Relaxed structures: CaSO4

Biaxial strain was applied to CaSO4 in the (010) plane. Positive strain is tensile. The atoms and the rest of the lattice relaxed, so that the only stress is the imposed one.

CaSO4 (Cmcm), -1.5% biaxial strain in the (010) plane, relaxed in PBEsol (VASP):
{"group": "Cmcm", "cell": {"a": 6.889, "b": 6.233, "c": 6.898}, "sites": [["Ca", "4c", 0, 0.3525, 0.75], ["O", "8f", 0, 0.2952, 0.0788], ["O", "8g", 0.173, 0.01, 0.25], ["S", "4c", 0, 0.1514, 0.25]]}

CaSO4 (Cmcm), -1.5% biaxial strain in the (010) plane, relaxed in LDA (CP2K):
{"group": "Cmcm", "cell": {"a": 6.799, "b": 6.163, "c": 6.829}, "sites": [["Ca", "4c", 0, 0.353, 0.75], ["O", "8f", 0, 0.2946, 0.0775], ["O", "8g", 0.1748, 0.0049, 0.25], ["S", "4c", 0, 0.1486, 0.25]]}

CaSO4 (Cmcm), -3% biaxial strain in the (010) plane, relaxed in PBEsol (VASP):
{"group": "Cmcm", "cell": {"a": 6.784, "b": 6.288, "c": 6.793}, "sites": [["Ca", "4c", 0, 0.3547, 0.75], ["O", "8f", 0, 0.2918, 0.0769], ["O", "8g", 0.1751, 0.0084, 0.25], ["S", "4c", 0, 0.1489, 0.25]]}

CaSO4 (Cmcm), -3% biaxial strain in the (010) plane, relaxed in LDA (CP2K):
{"group": "Cmcm", "cell": {"a": 6.695, "b": 6.213, "c": 6.725}, "sites": [["Ca", "4c", 0, 0.3556, 0.75], ["O", "8f", 0, 0.2906, 0.0757], ["O", "8g", 0.1768, 0.0024, 0.25], ["S", "4c", 0, 0.1453, 0.25]]}

CaSO4 (Cmcm), -4.5% biaxial strain in the (010) plane, relaxed in PBEsol (VASP):
{"group": "Cmcm", "cell": {"a": 6.679, "b": 6.351, "c": 6.688}, "sites": [["Ca", "4c", 0, 0.3573, 0.75], ["O", "8f", 0, 0.2875, 0.075], ["O", "8g", 0.1771, 0.0061, 0.25], ["S", "4c", 0, 0.1456, 0.25]]}

CaSO4 (Cmcm), -4.5% biaxial strain in the (010) plane, relaxed in LDA (CP2K):
{"group": "Cmcm", "cell": {"a": 6.592, "b": 6.269, "c": 6.621}, "sites": [["Ca", "4c", 0, 0.3583, 0.75], ["O", "8f", 0, 0.2867, 0.0739], ["O", "8g", 0.1788, 0.0001, 0.75], ["S", "4c", 0, 0.142, 0.25]]}

CaSO4 (Cmcm), -4.5% biaxial strain in the (010) plane, other dimensions held, relaxed in PBEsol (VASP):
{"group": "Cmcm", "cell": {"a": 6.679, "b": 6.183, "c": 6.688}, "sites": [["Ca", "4c", 0, 0.3595, 0.75], ["O", "8f", 0, 0.287, 0.0749], ["O", "8g", 0.1771, 0.0008, 0.75], ["S", "4c", 0, 0.1421, 0.25]]}

CaSO4 (Cmcm), -4.5% biaxial strain in the (010) plane, other dimensions held, relaxed in LDA (CP2K):
{"group": "Cmcm", "cell": {"a": 6.592, "b": 6.118, "c": 6.621}, "sites": [["Ca", "4c", 0, 0.3611, 0.75], ["O", "8f", 0, 0.2857, 0.0737], ["O", "8g", 0.1789, 0.0065, 0.75], ["S", "4c", 0, 0.1386, 0.25]]}
